Computed properties of Ag2Al2SeS3 (C2/m)

Ag2Al2SeS3 was built from InAlS2 (C2/m) by replacing 25% of the S by Se in an ordered pattern, then rearranging the Se and S atoms into a pattern of space group C2/m, then replacing In by Ag.

Structure relaxed by PBEsol in the program VASP. Also run on that structure: the hybrid HSE06 (VASP). Relaxed separately: the machine-learned potential PET-OMAD-S.

Computing times, on virtual CPUs of a shared Intel Xeon server
Method | k-points | One run
PBEsol (VASP) | 6×6×2 | not given
r2SCAN (GPAW) | 6×6×2 | 13 min on 8 CPUs
HSE06 (VASP) | 4×4×1 | not given
PET-OMAD-S | n/a | under 1 s on 1 CPU
One run is the wall time to compute the 16-atom cell from scratch, at fixed geometry with those k-points, plus any analysis of its bands, orbitals and charges, which differs between methods.

The cell's proportions changed by 52% as it relaxed. The formation energy's elemental references include the S8 molecule.

Monoclinic, C2/m (No. 12), with a = 12.025 Å, b = 5.971 Å, c = 13.982 Å, β = 113.9°
Al 4g (0, 0.252, 0), 4h (0, 0.244, 1/2)
Se 4i (0.3785, 0, 0.3661)
S 4i (0.1014, 0, 0.1263), 4i (0.1224, 0, 0.4647), 4i (0.3723, 0, 0.0264)
Ag 4i (0.0797, 0, 0.2852), 4i (0.4159, 0, 0.2061)

At 0 K, PET-OMAD-S finds almost no stiffness against one strain.

Property | Method and value
Band gap (eV) | PBEsol gives 2.24, HSE06 gives 3.31
Formation energy (eV/atom) | PBEsol gives −0.583, PET-OMAD-S gives −0.586
Volume per atom (Å³) | PBEsol gives 28.69, PET-OMAD-S gives 29.00
Harmonic-mean electron mass (m_e) | PBEsol gives 0.491
Harmonic-mean hole mass (m_e) | PBEsol gives 1.00

In PBEsol the gap is indirect; the valence edge is mainly Ag d and S p. Local-orbital PBEsol in the program GPAW disagrees on the harmonic-mean electron mass, giving 0.782 m_e.